Relaxed structures: PtCu3

In PtCu3, one Pt atom in 8 was replaced by Si, V or Ru. All runs used one cell of 32 atoms, in which the atoms and the lattice relaxed.

PtCu3 (Pm-3m), relaxed in N12 (VASP):
{"group": "Pm-3m", "cell": {"a": 3.684}, "sites": [["Cu", "3c", 0, 0.5, 0.5], ["Pt", "1a", 0, 0, 0]]}

Si substituting for Pt in PtCu3 (Pm-3m), 1 in 8, relaxed in r2SCAN (our DFT code):
{"group": "Pm-3m", "cell": {"a": 7.345}, "sites": [["Cu", "12i", 0, 0.2465, 0.2465], ["Cu", "12j", 0.2502, 0.2502, 0.5], ["Pt", "1b", 0.5, 0.5, 0.5], ["Pt", "3c", 0, 0.5, 0.5], ["Pt", "3d", 0, 0, 0.5], ["Si", "1a", 0, 0, 0]]}

Si substituting for Pt in PtCu3 (Pm-3m), 1 in 8, relaxed in PBEsol (our DFT code):
{"group": "Pm-3m", "cell": {"a": 7.314}, "sites": [["Cu", "12i", 0, 0.2467, 0.2467], ["Cu", "12j", 0.2501, 0.2501, 0.5], ["Pt", "1b", 0.5, 0.5, 0.5], ["Pt", "3c", 0, 0.5, 0.5], ["Pt", "3d", 0, 0, 0.5], ["Si", "1a", 0, 0, 0]]}

Si substituting for Pt in PtCu3 (Pm-3m), 1 in 8, relaxed in N12 (VASP):
{"group": "Pm-3m", "cell": {"a": 7.35}, "sites": [["Cu", "12i", 0, 0.2471, 0.2471], ["Cu", "12j", 0.2502, 0.2502, 0.5], ["Pt", "1b", 0.5, 0.5, 0.5], ["Pt", "3c", 0, 0.5, 0.5], ["Pt", "3d", 0, 0, 0.5], ["Si", "1a", 0, 0, 0]]}

V substituting for Pt in PtCu3 (Pm-3m), 1 in 8, spin-polarized, relaxed in r2SCAN (our DFT code):
{"group": "Pm-3m", "cell": {"a": 7.368}, "sites": [["Cu", "12i", 0, 0.2492, 0.2492], ["Cu", "12j", 0.2503, 0.2503, 0.5], ["Pt", "1b", 0.5, 0.5, 0.5], ["Pt", "3c", 0, 0.5, 0.5], ["Pt", "3d", 0, 0, 0.5], ["V", "1a", 0, 0, 0]]}

V substituting for Pt in PtCu3 (Pm-3m), 1 in 8, spin-polarized, relaxed in PBEsol (our DFT code):
{"group": "Pm-3m", "cell": {"a": 7.328}, "sites": [["Cu", "12i", 0, 0.2485, 0.2485], ["Cu", "12j", 0.2503, 0.2503, 0.5], ["Pt", "1b", 0.5, 0.5, 0.5], ["Pt", "3c", 0, 0.5, 0.5], ["Pt", "3d", 0, 0, 0.5], ["V", "1a", 0, 0, 0]]}

V substituting for Pt in PtCu3 (Pm-3m), 1 in 8, spin-polarized, relaxed in N12 (VASP):
{"group": "Pm-3m", "cell": {"a": 7.367}, "sites": [["Cu", "12i", 0, 0.2491, 0.2491], ["Cu", "12j", 0.2503, 0.2503, 0.5], ["Pt", "1b", 0.5, 0.5, 0.5], ["Pt", "3c", 0, 0.5, 0.5], ["Pt", "3d", 0, 0, 0.5], ["V", "1a", 0, 0, 0]]}

Ru substituting for Pt in PtCu3 (Pm-3m), 1 in 8, spin-polarized, relaxed in r2SCAN (our DFT code):
{"group": "Pm-3m", "cell": {"a": 7.361}, "sites": [["Cu", "12i", 0, 0.2489, 0.2489], ["Cu", "12j", 0.2502, 0.2502, 0.5], ["Pt", "1b", 0.5, 0.5, 0.5], ["Pt", "3c", 0, 0.5, 0.5], ["Pt", "3d", 0, 0, 0.5], ["Ru", "1a", 0, 0, 0]]}

Ru substituting for Pt in PtCu3 (Pm-3m), 1 in 8, spin-polarized, relaxed in PBEsol (our DFT code):
{"group": "Pm-3m", "cell": {"a": 7.325}, "sites": [["Cu", "12i", 0, 0.2487, 0.2487], ["Cu", "12j", 0.2502, 0.2502, 0.5], ["Pt", "1b", 0.5, 0.5, 0.5], ["Pt", "3c", 0, 0.5, 0.5], ["Pt", "3d", 0, 0, 0.5], ["Ru", "1a", 0, 0, 0]]}

Ru substituting for Pt in PtCu3 (Pm-3m), 1 in 8, spin-polarized, relaxed in N12 (VASP):
{"group": "Pm-3m", "cell": {"a": 7.363}, "sites": [["Cu", "12i", 0, 0.2488, 0.2488], ["Cu", "12j", 0.2502, 0.2502, 0.5], ["Pt", "1b", 0.5, 0.5, 0.5], ["Pt", "3c", 0, 0.5, 0.5], ["Pt", "3d", 0, 0, 0.5], ["Ru", "1a", 0, 0, 0]]}
